Computed properties of Hf5ZrN8 (R-3m)

This crystal was built from Hf3N4 (Fd-3m) by replacing 16.7% of the Hf by Zr in an ordered pattern.

Method
The geometry is from PBEsol (VASP, 520 eV cutoff) under symmetry constraints. Values from the machine-learned potential PET-OMat-S follow a separate relaxation.

Computing times, on virtual CPUs of a shared server
Method | k-points | One run
PBEsol (VASP) | 5×5×5 | 3.8 min on 1 CPU
PET-OMat-S | n/a | under 1 s on 1 CPU
One run is the wall time to compute the 14-atom cell from scratch, at fixed geometry with those k-points, plus any analysis of its bands, orbitals and charges, which differs between methods.

Structure
data_Hf5ZrN8
_symmetry_space_group_name_H-M 'R-3m'
_symmetry_Int_Tables_number 166
_cell_length_a 6.358
_cell_length_b 6.358
_cell_length_c 15.628
_cell_angle_alpha 90
_cell_angle_beta 90
_cell_angle_gamma 120
loop_
_atom_site_label
_atom_site_fract_x
_atom_site_fract_y
_atom_site_fract_z
N1 0 0 0.2578
N2 0.1764 0.3528 0.0799
Zr1 0 0 0.5
Hf1 0 0.5 0
Hf2 0 0 0.125

Zr has 6 N at 2.20 Å.

Properties
Property | PBEsol | PET-OMat-S
Band gap (eV) | 0.73 | n/a
Formation energy (eV/atom) | −1.766 | −1.699
Volume per atom (Å³) | 13.03 | 13.36
Bulk modulus (GPa) | n/a | 207
Harmonic-mean electron mass (m_e) | 0.247 | n/a
Harmonic-mean hole mass (m_e) | 0.63 | n/a

In PBEsol the gap is indirect; the valence edge is mainly N p; the conduction edge is mainly Hf d and Zr d.

Stability
At 0 K, PET-OMat-S finds no imaginary vibration at the zone centre. Its PBEsol energy of mixing from Hf3N4 and Zr3N4 in the Fd-3m structure is +5 meV/atom.